Relaxed structures from a DFT study of interstitial K in C (Fd-3m)

They can include metastable forms and reference structures, such as a clean host or a free molecule. Learned potentials proposed many of the starting structures, and made any amorphous part.

A periodic cell (C128K, charge +1), relaxed in r2SCAN with forces of up to 0.28 eV/Å left:
129
Lattice="7.1195 -7.1195 0 7.1195 0 7.1195 0 -7.1195 7.1195" pbc="T T T"
C 6.687 -5.783 1.344
C 4.905 -3.999 1.344
C 3.134 -2.237 1.325
C 1.333 -0.442 1.309
C 7.582 -8.445 2.237
C 5.795 -6.67 2.237
C 4.015 -4.889 2.237
C 2.237 -3.106 2.24
C 3.102 -0.514 2.93
C 6.687 -7.558 3.123
C 4.906 -5.78 3.123
C 8.442 -5.772 3.113
C 3.127 -4 3.124
C 6.685 -4 3.117
C 1.354 -2.211 3.13
C 4.914 -2.236 3.11
C 7.568 -10.231 4.012
C 5.793 -8.45 4.008
C 9.383 -8.413 4.003
C 4.014 -6.671 4.009
C 7.567 -6.659 4.007
C 2.232 -4.89 4.009
C 5.794 -4.89 4.009
C 4.024 -3.116 4.006
K 11.149 -6.664 4.817
C 6.684 -9.34 4.896
C 4.906 -7.561 4.896
C 8.467 -7.522 4.9
C 3.124 -5.78 4.895
C 6.681 -5.774 4.901
C 1.342 -4 4.894
C 4.911 -4.006 4.9
C 8.429 -3.961 4.902
C 6.724 -2.259 4.9
C 3.16 -2.22 4.899
C 9.95 -5.481 5.145
C 5.208 -0.74 5.119
C 7.562 -12.013 5.778
C 5.786 -10.238 5.781
C 9.355 -10.223 5.779
C 4.013 -8.451 5.782
C 7.58 -8.444 5.781
C 2.233 -6.671 5.781
C 5.795 -6.67 5.782
C 4.013 -4.891 5.781
C 7.553 -4.877 5.803
C 5.807 -3.134 5.802
C 11.204 -8.561 5.867
C 9.249 -6.604 5.876
C 6.678 -11.125 6.671
C 4.903 -9.345 6.669
C 8.469 -9.335 6.671
C 3.125 -7.564 6.666
C 6.688 -7.56 6.67
C 10.248 -7.562 6.719
C 1.338 -5.781 6.665
C 4.909 -5.779 6.666
C 8.406 -5.764 6.744
C 12.026 -5.785 6.722
C 3.126 -3.994 6.666
C 6.686 -4.004 6.685
C 10.226 -3.941 6.746
C 4.925 -2.276 6.736
C 8.47 -2.22 6.687
C 6.746 -0.462 6.741
C 9.337 -11.995 7.536
C 5.801 -8.46 7.543
C 4.017 -6.674 7.538
C 7.588 -13.793 7.581
C 5.796 -12.009 7.578
C 4.009 -10.216 7.585
C 7.571 -10.229 7.558
C 11.137 -10.239 7.575
C 2.237 -8.453 7.562
C 9.351 -8.451 7.576
C 12.932 -8.468 7.605
C 7.557 -6.666 7.584
C 11.134 -6.672 7.599
C 5.797 -4.89 7.56
C 9.335 -4.874 7.609
C 7.575 -3.111 7.584
C 8.46 -11.115 8.449
C 6.686 -9.343 8.448
C 4.923 -7.581 8.417
C 3.116 -5.758 8.386
C 6.697 -5.789 8.444
C 4.909 -3.976 8.424
C 10.247 -9.34 8.46
C 8.461 -7.559 8.463
C 12.032 -7.567 8.477
C 10.239 -5.776 8.478
C 8.457 -3.994 8.487
C 6.695 -2.227 8.483
C 9.294 -13.777 9.278
C 7.565 -12.004 9.344
C 11.134 -11.935 9.261
C 5.8 -10.237 9.345
C 9.347 -10.221 9.343
C 4.028 -8.504 9.287
C 7.577 -8.455 9.344
C 5.835 -6.682 9.287
C 12.91 -10.234 9.354
C 11.132 -8.451 9.356
C 9.35 -6.672 9.356
C 7.565 -4.896 9.358
C 4.94 -5.758 10.033
C 10.812 -13.51 10.224
C 10.24 -11.096 10.227
C 8.463 -9.339 10.236
C 12.023 -9.34 10.242
C 6.696 -7.566 10.228
C 10.243 -7.561 10.242
C 8.462 -5.783 10.243
C 6.668 -4.014 10.247
C 9.306 -11.959 11.129
C 12.862 -12.047 11.119
C 7.574 -10.231 11.13
C 11.121 -10.222 11.125
C 5.846 -8.504 11.117
C 9.352 -8.45 11.128
C 7.576 -6.681 11.124
C 11.985 -11.122 12.019
C 10.238 -9.335 12.02
C 8.469 -7.566 12.019
C 6.679 -5.817 12.017
C 9.34 -10.209 12.924
C 7.598 -8.464 12.923
C 13.027 -13.865 12.991
C 11.064 -11.902 13

A periodic cell (C128K, charge -1, net moment 2 μB), relaxed in r2SCAN with forces of up to 0.21 eV/Å left:
129
Lattice="7.1195 -7.1195 0 7.1195 0 7.1195 0 -7.1195 7.1195" pbc="T T T"
C 6.686 -5.781 1.341
C 4.903 -3.996 1.343
C 3.134 -2.232 1.326
C 1.312 -0.446 1.304
C 7.577 -8.45 2.233
C 5.795 -6.67 2.235
C 4.014 -4.888 2.236
C 2.236 -3.103 2.239
C 3.088 -0.482 2.912
C 6.688 -7.558 3.123
C 4.907 -5.779 3.122
C 8.452 -5.779 3.1
C 3.127 -3.997 3.124
C 6.686 -3.999 3.115
C 1.358 -2.206 3.133
C 4.909 -2.226 3.111
C 7.571 -10.229 4.009
C 5.793 -8.45 4.008
C 9.386 -8.414 4.007
C 4.013 -6.67 4.008
C 7.573 -6.66 4.004
C 2.232 -4.889 4.009
C 5.795 -4.89 4.007
C 4.023 -3.11 4.007
K 11.159 -6.699 4.79
C 6.685 -9.339 4.897
C 4.905 -7.561 4.896
C 8.473 -7.524 4.901
C 3.124 -5.779 4.896
C 6.683 -5.775 4.898
C 1.343 -3.998 4.895
C 4.912 -4.006 4.899
C 8.43 -3.966 4.885
C 6.724 -2.261 4.889
C 3.159 -2.215 4.903
C 9.891 -5.421 5.208
C 5.288 -0.821 5.225
C 7.563 -12.016 5.778
C 5.784 -10.237 5.781
C 9.359 -10.22 5.779
C 4.011 -8.451 5.782
C 7.581 -8.441 5.781
C 2.231 -6.671 5.781
C 5.794 -6.668 5.782
C 4.014 -4.889 5.781
C 7.553 -4.879 5.798
C 5.81 -3.139 5.801
C 11.208 -8.56 5.879
C 9.258 -6.601 5.873
C 6.678 -11.124 6.672
C 4.902 -9.343 6.672
C 8.467 -9.334 6.672
C 3.123 -7.562 6.667
C 6.687 -7.557 6.672
C 10.25 -7.564 6.714
C 1.335 -5.78 6.664
C 4.905 -5.779 6.668
C 8.408 -5.77 6.739
C 12.027 -5.785 6.713
C 3.125 -3.991 6.665
C 6.686 -4.009 6.681
C 10.232 -3.943 6.741
C 4.92 -2.283 6.739
C 8.473 -2.221 6.682
C 6.747 -0.458 6.741
C 9.335 -11.995 7.524
C 5.797 -8.455 7.544
C 4.009 -6.668 7.542
C 7.584 -13.794 7.58
C 5.792 -12.01 7.575
C 4.007 -10.211 7.587
C 7.569 -10.228 7.559
C 11.138 -10.242 7.579
C 2.23 -8.453 7.561
C 12.932 -8.47 7.608
C 9.351 -8.45 7.575
C 7.554 -6.664 7.585
C 11.135 -6.672 7.594
C 5.796 -4.888 7.561
C 9.335 -4.874 7.606
C 7.575 -3.113 7.58
C 8.46 -11.116 8.445
C 6.684 -9.34 8.45
C 4.916 -7.572 8.422
C 3.102 -5.758 8.387
C 6.696 -5.79 8.446
C 4.908 -3.967 8.424
C 10.245 -9.341 8.459
C 8.46 -7.559 8.463
C 12.03 -7.568 8.477
C 10.239 -5.775 8.475
C 8.459 -3.994 8.485
C 6.694 -2.229 8.485
C 9.28 -13.798 9.256
C 7.565 -12.006 9.342
C 11.142 -11.936 9.255
C 5.796 -10.232 9.346
C 9.349 -10.221 9.343
C 4.017 -8.494 9.291
C 7.574 -8.453 9.347
C 5.836 -6.673 9.292
C 12.911 -10.234 9.352
C 11.132 -8.454 9.356
C 9.349 -6.67 9.356
C 7.564 -4.894 9.357
C 4.942 -5.744 10.031
C 10.842 -13.501 10.196
C 10.244 -11.105 10.221
C 8.462 -9.342 10.234
C 12.023 -9.344 10.243
C 6.689 -7.563 10.233
C 10.243 -7.561 10.241
C 8.46 -5.782 10.245
C 6.669 -4.014 10.251
C 9.318 -11.973 11.118
C 12.876 -12.043 11.128
C 7.574 -10.235 11.122
C 11.122 -10.229 11.124
C 5.845 -8.503 11.133
C 9.351 -8.452 11.127
C 7.572 -6.68 11.129
C 11.99 -11.128 12.022
C 10.238 -9.338 12.019
C 8.468 -7.568 12.019
C 6.677 -5.812 12.024
C 9.34 -10.212 12.918
C 7.599 -8.468 12.921
C 13.022 -13.864 13.002
C 11.064 -11.914 12.995

A periodic cell (C128K, charge +1), relaxed in r2SCAN with forces of up to 0.21 eV/Å left:
129
Lattice="7.1195 -7.1195 0 7.1195 0 7.1195 0 -7.1195 7.1195" pbc="T T T"
C 6.684 -5.773 1.344
C 4.892 -4.031 1.304
C 3.055 -2.229 1.285
C 1.336 -0.434 1.343
C 7.561 -8.442 2.232
C 5.79 -6.662 2.233
C 3.994 -4.904 2.221
C 2.188 -3.12 2.217
C 4.656 -2.517 2.82
C 6.677 -7.551 3.122
C 4.9 -5.777 3.117
C 8.457 -5.773 3.125
C 3.055 -4.053 3.106
C 6.689 -4.016 3.117
C 1.321 -2.218 3.118
C 3.08 -0.433 3.128
C 3.92 -3.21 3.945
C 7.561 -10.223 4.014
C 5.79 -8.442 4.012
C 9.319 -8.441 4.015
C 4.018 -6.661 4.013
C 7.561 -6.661 4.013
C 2.214 -4.896 4.011
C 5.791 -4.89 4.003
K 4.981 -1.317 4.013
C 6.678 -9.332 4.904
C 4.905 -7.553 4.903
C 8.443 -7.545 4.909
C 3.13 -5.769 4.903
C 6.676 -5.772 4.901
C 10.181 -5.715 4.921
C 1.336 -3.993 4.902
C 4.9 -3.99 4.865
C 8.495 -4.01 4.906
C 3.082 -2.209 4.902
C 6.879 -2.237 4.968
C 11.802 -7.245 5.211
C 7.574 -11.996 5.799
C 5.79 -10.222 5.793
C 9.342 -10.222 5.794
C 4.017 -8.442 5.793
C 7.563 -8.442 5.794
C 2.256 -6.654 5.804
C 5.789 -6.662 5.793
C 9.312 -6.644 5.811
C 4.018 -4.876 5.787
C 7.562 -4.877 5.788
C 5.798 -3.072 5.752
C 11.051 -8.373 5.902
C 6.682 -11.112 6.682
C 4.899 -9.337 6.677
C 8.458 -9.33 6.683
C 3.132 -7.554 6.689
C 6.677 -7.555 6.683
C 10.183 -7.533 6.74
C 1.352 -5.769 6.686
C 4.905 -5.773 6.684
C 8.437 -5.763 6.692
C 12.015 -5.734 6.722
C 3.129 -3.989 6.676
C 6.673 -3.983 6.673
C 10.234 -3.987 6.681
C 4.903 -2.178 6.68
C 8.476 -2.205 6.7
C 6.692 -0.427 6.699
C 3.993 -10.233 7.55
C 7.574 -13.775 7.579
C 5.789 -12.002 7.574
C 9.36 -12.003 7.572
C 7.574 -10.228 7.563
C 11.139 -10.22 7.564
C 5.793 -8.454 7.565
C 2.213 -8.446 7.56
C 9.343 -8.439 7.582
C 12.912 -8.432 7.578
C 4.017 -6.668 7.581
C 7.563 -6.667 7.577
C 11.114 -6.649 7.599
C 5.787 -4.886 7.574
C 9.337 -4.881 7.574
C 7.559 -3.099 7.571
C 6.692 -9.337 8.44
C 8.497 -7.548 8.441
C 8.47 -11.117 8.457
C 10.256 -9.332 8.457
C 4.899 -7.593 8.464
C 12.02 -7.547 8.468
C 3.129 -5.778 8.468
C 6.673 -5.789 8.476
C 10.234 -5.773 8.469
C 4.906 -3.995 8.462
C 8.434 -4.003 8.457
C 6.675 -2.211 8.463
C 3.92 -8.512 9.246
C 7.574 -12.01 9.348
C 5.791 -10.272 9.302
C 9.381 -10.238 9.337
C 7.657 -8.443 9.282
C 9.342 -13.78 9.353
C 11.14 -12.013 9.356
C 12.909 -10.224 9.353
C 11.138 -8.442 9.354
C 5.798 -6.713 9.389
C 9.359 -6.66 9.356
C 7.559 -4.891 9.359
C 10.254 -11.118 10.243
C 8.536 -9.344 10.224
C 12.025 -9.333 10.242
C 6.887 -7.512 10.22
C 10.255 -7.55 10.243
C 6.676 -3.995 10.245
C 4.903 -5.78 10.278
C 8.477 -5.759 10.252
C 6.69 -8.756 10.846
C 9.339 -11.99 11.135
C 12.912 -11.999 11.143
C 7.647 -10.286 11.126
C 11.138 -10.223 11.132
C 9.381 -8.438 11.138
C 7.632 -6.618 11.145
C 11.05 -13.672 11.204
C 12.021 -11.108 12.029
C 10.256 -9.333 12.025
C 8.504 -7.533 12.044
C 6.692 -5.759 12.028
C 11.114 -11.978 12.925
C 9.358 -10.217 12.916
C 12.922 -13.727 12.967
C 7.632 -8.429 12.966

A periodic cell (C128K, charge +1, net moment 2 μB), relaxed in r2SCAN with forces of up to 0.23 eV/Å left:
129
Lattice="7.1195 -7.1195 0 7.1195 0 7.1195 0 -7.1195 7.1195" pbc="T T T"
C 7.162 -7.045 0.736
C 4.892 -3.996 1.324
C 3.093 -2.198 1.324
C 6.556 -5.834 1.413
C 1.255 -0.533 1.413
C 3.997 -4.886 2.198
C 2.2 -3.091 2.198
C 7.523 -8.495 2.277
C 5.712 -6.684 2.276
C 4.875 -5.783 3.106
C 8.447 -5.763 3.149
C 3.111 -3.979 3.052
C 6.663 -3.984 3.125
C 1.306 -2.215 3.106
C 4.879 -2.212 3.104
C 3.106 -0.428 3.125
C 6.642 -7.567 3.152
C 7.508 -10.178 3.937
C 4.028 -6.7 3.936
C 2.221 -4.865 3.881
C 5.759 -8.447 4.039
C 9.317 -8.44 3.996
C 7.543 -6.665 4.021
C 5.767 -4.89 3.996
C 3.984 -3.104 3.975
C 3.202 -5.838 4.717
C 1.251 -3.886 4.717
C 6.655 -9.328 4.898
C 4.88 -7.553 4.9
C 8.437 -7.554 4.899
C 6.656 -5.772 4.9
C 10.219 -5.779 4.921
C 4.866 -4.004 4.868
C 8.43 -3.99 4.921
C 3.085 -2.223 4.868
C 6.628 -2.223 4.917
C 4.867 -0.46 4.916
C 7.537 -11.931 5.604
C 2.275 -6.67 5.603
C 9.26 -10.22 5.668
C 3.986 -4.947 5.667
C 5.781 -10.226 5.804
C 11.071 -8.488 5.8
C 3.981 -8.425 5.805
C 7.548 -8.44 5.786
C 5.767 -6.659 5.787
C 9.322 -6.671 5.797
C 1.72 -5.368 5.829
C 7.536 -4.886 5.798
C 5.718 -3.136 5.801
C 2.721 -4.369 6.272
C 6.705 -11.132 6.679
C 4.882 -9.327 6.687
C 8.449 -9.337 6.658
C 6.658 -7.551 6.676
C 10.208 -7.571 6.684
C 3.076 -7.504 6.681
C 4.871 -5.76 6.659
C 8.432 -5.777 6.681
C 11.996 -5.789 6.682
C 6.637 -4 6.684
C 10.216 -3.992 6.684
C 4.76 -2.328 6.707
C 8.42 -2.213 6.683
C 6.565 -0.524 6.684
K 8.471 -12.856 7.561
C 5.777 -12.031 7.566
C 3.989 -10.218 7.565
C 7.586 -10.204 7.571
C 9.333 -8.454 7.579
C 12.781 -8.545 7.582
C 2.175 -8.431 7.567
C 5.77 -8.438 7.569
C 7.541 -6.666 7.568
C 11.097 -6.68 7.568
C 4.004 -6.62 7.572
C 5.753 -4.874 7.58
C 9.321 -4.886 7.563
C 7.527 -3.111 7.568
C 9.93 -11.394 7.714
C 11.027 -10.299 7.806
C 10.216 -5.78 8.444
C 8.429 -3.993 8.444
C 8.552 -10.938 8.515
C 6.666 -9.329 8.458
C 8.432 -7.561 8.454
C 11.958 -7.58 8.476
C 4.881 -7.543 8.458
C 6.648 -5.777 8.455
C 3.268 -5.66 8.518
C 6.628 -2.251 8.477
C 10.216 -9.289 8.563
C 4.92 -3.994 8.562
C 5.775 -10.224 9.338
C 3.984 -8.433 9.339
C 9.325 -6.672 9.33
C 7.534 -4.882 9.33
C 9.34 -13.764 9.391
C 7.565 -11.989 9.39
C 12.893 -10.23 9.385
C 7.543 -8.442 9.359
C 11.096 -8.432 9.386
C 5.766 -6.664 9.36
C 11.192 -11.998 9.466
C 9.329 -10.133 9.465
C 6.651 -7.558 10.234
C 10.216 -7.561 10.233
C 8.432 -5.777 10.193
C 6.648 -3.992 10.233
C 10.234 -11.095 10.309
C 8.421 -9.306 10.297
C 11.997 -9.331 10.272
C 4.904 -5.787 10.296
C 12.889 -12.012 11.146
C 5.757 -8.451 11.132
C 9.314 -8.437 11.145
C 7.539 -6.667 11.105
C 11.108 -13.796 11.157
C 9.33 -11.997 11.164
C 7.53 -10.219 11.158
C 11.114 -10.211 11.178
C 12.008 -11.118 12.046
C 10.21 -9.32 12.047
C 8.426 -7.555 11.993
C 6.653 -5.781 11.993
C 12.875 -13.8 12.917
C 11.108 -12.008 12.924
C 9.318 -10.219 12.925
C 7.526 -8.452 12.918

A periodic cell (C128K, charge -1, net moment 2 μB), relaxed in r2SCAN with forces of up to 0.29 eV/Å left:
129
Lattice="7.1195 -7.1195 0 7.1195 0 7.1195 0 -7.1195 7.1195" pbc="T T T"
C 7.275 -6.945 0.62
C 4.891 -4.008 1.327
C 3.092 -2.213 1.323
C 6.538 -5.877 1.435
C 1.26 -0.505 1.369
C 3.992 -4.896 2.205
C 2.197 -3.101 2.199
C 7.533 -8.479 2.252
C 5.702 -6.706 2.27
C 6.643 -7.575 3.144
C 4.862 -5.796 3.119
C 3.1 -3.994 3.06
C 1.301 -2.217 3.097
C 4.876 -2.227 3.106
C 3.094 -0.452 3.128
C 8.409 -5.783 3.15
C 6.624 -4.02 3.154
C 7.502 -10.192 3.931
C 2.208 -4.881 3.895
C 5.762 -8.456 4.037
C 9.314 -8.449 3.994
C 4.011 -6.7 3.956
C 7.541 -6.683 4.033
C 5.73 -4.893 4.029
C 3.977 -3.116 3.98
C 3.176 -5.843 4.746
C 1.24 -3.91 4.712
C 6.654 -9.336 4.896
C 4.875 -7.564 4.905
C 8.43 -7.559 4.899
C 6.641 -5.783 4.911
C 10.212 -5.781 4.905
C 4.844 -4.014 4.892
C 8.424 -3.999 4.912
C 3.081 -2.226 4.858
C 6.629 -2.233 4.914
C 4.864 -0.463 4.91
C 7.548 -11.957 5.626
C 9.243 -10.219 5.621
C 2.262 -6.677 5.662
C 3.962 -4.95 5.682
C 5.787 -10.239 5.809
C 11.073 -8.482 5.797
C 3.98 -8.443 5.808
C 7.545 -8.434 5.775
C 5.753 -6.667 5.8
C 9.319 -6.669 5.788
C 7.528 -4.891 5.796
C 5.716 -3.136 5.806
C 1.704 -5.406 5.961
C 2.721 -4.348 6.251
C 8.442 -9.31 6.619
C 6.709 -11.144 6.689
C 4.887 -9.342 6.687
C 6.653 -7.56 6.679
C 10.213 -7.556 6.677
C 3.082 -7.533 6.69
C 4.847 -5.772 6.676
C 8.427 -5.781 6.677
C 12 -5.79 6.68
C 6.632 -4.007 6.686
C 10.215 -4.002 6.679
C 4.791 -2.29 6.711
C 8.42 -2.222 6.681
C 6.583 -0.512 6.693
C 5.779 -12.043 7.58
C 9.956 -11.071 7.581
C 3.989 -10.232 7.566
C 7.615 -10.178 7.554
C 5.785 -8.466 7.578
C 12.806 -8.517 7.573
C 2.179 -8.443 7.565
C 9.348 -8.429 7.569
C 3.999 -6.664 7.595
C 7.537 -6.671 7.568
C 11.103 -6.676 7.567
C 5.739 -4.88 7.578
C 9.318 -4.892 7.561
C 7.524 -3.115 7.567
K 8.443 -12.558 7.766
C 11.09 -10.209 7.773
C 8.786 -10.708 8.318
C 10.214 -5.782 8.444
C 8.425 -4.001 8.443
C 6.686 -9.354 8.462
C 4.896 -7.578 8.455
C 8.434 -7.561 8.451
C 11.969 -7.574 8.482
C 6.64 -5.784 8.453
C 4.909 -3.995 8.54
C 6.632 -2.243 8.47
C 10.278 -9.222 8.576
C 3.26 -5.821 8.573
C 5.775 -10.243 9.347
C 3.985 -8.453 9.341
C 9.323 -6.675 9.332
C 7.528 -4.89 9.329
C 9.348 -13.797 9.384
C 11.156 -12.025 9.423
C 12.889 -10.238 9.378
C 9.38 -10.09 9.449
C 7.548 -8.451 9.358
C 11.122 -8.399 9.401
C 5.765 -6.677 9.358
C 7.401 -12.1 9.493
C 6.655 -7.566 10.237
C 10.217 -7.554 10.246
C 8.428 -5.785 10.195
C 6.641 -3.997 10.228
C 10.224 -11.105 10.281
C 8.428 -9.316 10.286
C 12.001 -9.333 10.272
C 4.899 -5.786 10.286
C 11.104 -13.803 11.147
C 9.311 -12.003 11.142
C 12.891 -12.02 11.145
C 7.524 -10.237 11.148
C 5.756 -8.46 11.129
C 7.541 -6.674 11.114
C 11.112 -10.228 11.164
C 9.312 -8.44 11.153
C 12.009 -11.124 12.041
C 10.211 -9.334 12.042
C 8.425 -7.559 12.014
C 6.657 -5.791 12.003
C 12.875 -13.811 12.914
C 11.106 -12.015 12.916
C 9.314 -10.229 12.919
C 7.521 -8.459 12.918

A periodic cell (C128K, charge -3), relaxed in r2SCAN with forces of up to 0.20 eV/Å left:
129
Lattice="7.1195 -7.1195 0 7.1195 0 7.1195 0 -7.1195 7.1195" pbc="T T T"
C 6.662 -5.788 1.346
C 4.942 -4.038 1.26
C 1.322 -0.431 1.386
K 1.569 -2.778 1.936
C 4.077 -5.028 1.977
C 5.733 -6.647 2.241
C 2.933 -4.345 2.302
C 7.449 -8.32 2.352
C 4.841 -5.761 3.086
C 8.436 -5.775 3.142
C 6.646 -4.008 3.126
C 4.847 -2.253 3.123
C 3.105 -0.455 3.13
C 6.583 -7.482 3.156
C 8.128 -8.982 3.519
C 2.872 -3.846 3.515
C 5.735 -8.429 4.04
C 3.959 -6.649 4.013
C 7.525 -6.632 4.045
C 5.728 -4.876 4.005
C 7.508 -10.179 4.101
C 9.31 -8.395 4.087
C 3.946 -3.099 4.085
C 2.122 -4.887 4.188
C 4.858 -7.544 4.913
C 6.642 -5.758 4.912
C 10.233 -5.79 4.901
C 4.856 -3.99 4.912
C 8.438 -4.01 4.912
C 3.095 -2.194 4.947
C 6.652 -2.234 4.903
C 4.885 -0.462 4.899
C 6.619 -9.336 4.951
C 8.45 -7.515 4.95
C 3.074 -5.784 4.953
C 1.255 -4.005 5.004
C 7.523 -12.013 5.843
C 5.764 -10.229 5.803
C 9.312 -10.225 5.838
C 11.099 -8.466 5.799
C 3.988 -8.448 5.795
C 7.541 -8.435 5.83
C 2.211 -6.679 5.817
C 5.762 -6.662 5.809
C 9.334 -6.663 5.806
C 3.985 -4.893 5.818
C 7.537 -4.887 5.802
C 5.74 -3.133 5.777
C 12.034 -5.819 6.649
C 6.66 -11.133 6.691
C 4.905 -9.354 6.657
C 8.433 -9.34 6.714
C 6.665 -7.556 6.706
C 10.238 -7.601 6.661
C 3.099 -7.549 6.688
C 1.315 -5.792 6.711
C 4.885 -5.775 6.709
C 8.451 -5.806 6.665
C 3.096 -4.003 6.709
C 6.639 -3.981 6.666
C 10.241 -4.034 6.664
C 4.875 -2.23 6.682
C 8.415 -2.237 6.674
C 6.673 -0.456 6.688
C 7.404 -3.043 7.436
C 5.809 -12.025 7.539
C 4.043 -10.225 7.527
C 11.178 -6.798 7.495
C 9.428 -5.078 7.489
C 7.555 -13.806 7.595
C 9.329 -12.018 7.596
C 7.543 -10.238 7.591
C 11.115 -10.24 7.586
C 5.777 -8.45 7.58
C 9.336 -8.467 7.584
C 12.885 -8.456 7.581
C 2.269 -8.438 7.557
C 4 -6.667 7.593
C 7.566 -6.675 7.581
C 5.79 -4.887 7.582
C 3.335 -9.221 8.298
C 10.347 -5.991 8.313
C 6.613 -2.215 8.422
C 8.439 -11.127 8.48
C 6.653 -9.352 8.476
C 10.228 -9.355 8.475
C 8.452 -7.585 8.477
C 12.019 -7.593 8.452
C 4.918 -7.537 8.486
C 3.108 -5.783 8.484
C 6.71 -5.771 8.474
C 4.897 -4.007 8.476
C 8.921 -4.626 8.706
C 5.752 -10.261 9.347
C 4.018 -8.455 9.329
C 9.333 -13.791 9.375
C 7.545 -12.016 9.364
C 11.123 -12.015 9.364
C 9.332 -10.241 9.366
C 12.908 -10.236 9.35
C 7.549 -8.467 9.363
C 11.124 -8.474 9.361
C 5.808 -6.656 9.355
C 9.377 -6.747 9.361
C 7.642 -4.968 9.382
C 4.907 -5.782 10.246
C 6.723 -3.989 10.235
C 10.229 -11.128 10.254
C 8.44 -9.355 10.256
C 12.01 -9.349 10.254
C 6.666 -7.577 10.255
C 10.233 -7.597 10.257
C 8.453 -5.852 10.336
C 11.12 -13.802 11.126
C 9.332 -12.014 11.142
C 12.927 -12.009 11.125
C 7.541 -10.244 11.138
C 11.119 -10.239 11.141
C 5.76 -8.479 11.124
C 9.334 -8.472 11.15
C 7.559 -6.711 11.168
C 12.025 -11.128 12.017
C 10.222 -9.356 12.036
C 8.445 -7.578 12.042
C 6.674 -5.795 12.033
C 12.908 -13.81 12.896
C 11.134 -12.025 12.891
C 9.326 -10.253 12.925
C 7.563 -8.458 12.91
